Relaxed structures: Ca3Hg2

Biaxial strain was applied to Ca3Hg2 in the (110) plane. Positive strain is tensile. The atoms and the rest of the lattice relaxed, so that the only stress is the imposed one.

Ca3Hg2 (P4/mbm), relaxed in PBE:
{"group": "P4/mbm", "cell": {"a": 8.546, "c": 4.231}, "sites": [["Ca", "2a", 0, 0, 0], ["Ca", "4h", 0.1566, 0.6566, 0.5], ["Hg", "4g", 0.1404, 0.3596, 0]]}

Ca3Hg2 (P4/mbm), -0.75% biaxial strain in the (110) plane, relaxed in PBE:
{"group": "Cmmm", "cell": {"a": 11.995, "b": 12.172, "c": 4.199}, "sites": [["Ca", "4e", 0.25, 0.25, 0], ["Ca", "4h", 0.1566, 0, 0.5], ["Ca", "4j", 0, 0.344, 0.5], ["Hg", "4g", 0.1406, 0.5, 0], ["Hg", "4i", 0, 0.1408, 0]]}

Ca3Hg2 (P4/mbm), +0.75% biaxial strain in the (110) plane, relaxed in PBE:
{"group": "Cmmm", "cell": {"a": 11.999, "b": 12.176, "c": 4.263}, "sites": [["Ca", "4e", 0.25, 0.25, 0], ["Ca", "4h", 0.1574, 0.5, 0.5], ["Ca", "4j", 0, 0.1566, 0.5], ["Hg", "4g", 0.14, 0, 0], ["Hg", "4i", 0, 0.36, 0]]}

Ca3Hg2 (P4/mbm), +1.5% biaxial strain in the (110) plane, relaxed in PBE:
{"group": "Cmmm", "cell": {"a": 11.913, "b": 12.267, "c": 4.294}, "sites": [["Ca", "4e", 0.25, 0.25, 0], ["Ca", "4h", 0.1581, 0.5, 0.5], ["Ca", "4j", 0, 0.1566, 0.5], ["Hg", "4g", 0.1397, 0, 0], ["Hg", "4i", 0, 0.3604, 0]]}

Ca3Hg2 (P4/mbm), +1.5% biaxial strain in the (110) plane, other dimensions held, relaxed in PBE:
{"group": "Cmmm", "cell": {"a": 12.086, "b": 12.267, "c": 4.294}, "sites": [["Ca", "4e", 0.25, 0.25, 0], ["Ca", "4h", 0.1572, 0.5, 0.5], ["Ca", "4j", 0, 0.1563, 0.5], ["Hg", "4g", 0.1403, 0, 0], ["Hg", "4i", 0, 0.3596, 0]]}
